Relaxed structures: Li2HfWO6

In Li2HfWO6, one Li atom in 8 (3-fold site) was replaced by Pd or Pb. All runs used one cell of 40 atoms, in which the atoms and the lattice relaxed.

Pd substituting for Li (3-fold site) in Li2HfWO6 (R3), 1 in 8, spin-polarized, relaxed in PBE (Quantum ESPRESSO):
{"group": "R3", "cell": {"a": 10.547, "c": 13.943}, "sites": [["Hf", "3a", 0, 0, 0.4895], ["Hf", "9b", 0.0023, 0.5019, 0.4963], ["Li", "3a", 0, 0, 0.7839], ["Li", "9b", 0.0005, 0.4967, 0.271], ["Li", "9b", 0.0033, 0.4993, 0.7817], ["O", "9b", 0.0004, 0.8164, 0.7305], ["O", "9b", 0.011, 0.6922, 0.2374], ["O", "9b", 0.0148, 0.1533, 0.9034], ["O", "9b", 0.0174, 0.2128, 0.2318], ["O", "9b", 0.0279, 0.8464, 0.4014], ["O", "9b", 0.0289, 0.3581, 0.3966], ["O", "9b", 0.1638, 0.1403, 0.0645], ["O", "9b", 0.1736, 0.0281, 0.5697], ["Pd", "3a", 0, 0, 0.2734], ["W", "3a", 0, 0, 0.9944], ["W", "9b", 0.1694, 0.8265, 0.3267]]}

Pb substituting for Li (3-fold site) in Li2HfWO6 (R3), 1 in 8, relaxed in PBE (Quantum ESPRESSO):
{"group": "R3", "cell": {"a": 10.728, "c": 13.91}, "sites": [["Hf", "3a", 0, 0, 0.4885], ["Hf", "9b", 0.0106, 0.5103, 0.4946], ["Li", "3a", 0, 0, 0.7764], ["Li", "9b", 0.0029, 0.4953, 0.2687], ["Li", "9b", 0.0057, 0.4939, 0.7787], ["O", "9b", 0.0011, 0.2984, 0.732], ["O", "9b", 0.0121, 0.2257, 0.2348], ["O", "9b", 0.0129, 0.6959, 0.2394], ["O", "9b", 0.0185, 0.1535, 0.9104], ["O", "9b", 0.0385, 0.8617, 0.3944], ["O", "9b", 0.1521, 0.6715, 0.4012], ["O", "9b", 0.1608, 0.1364, 0.0754], ["O", "9b", 0.1701, 0.0288, 0.5686], ["Pb", "3a", 0, 0, 0.2444], ["W", "3a", 0, 0, 0.9954], ["W", "9b", 0.1709, 0.3458, 0.3251]]}
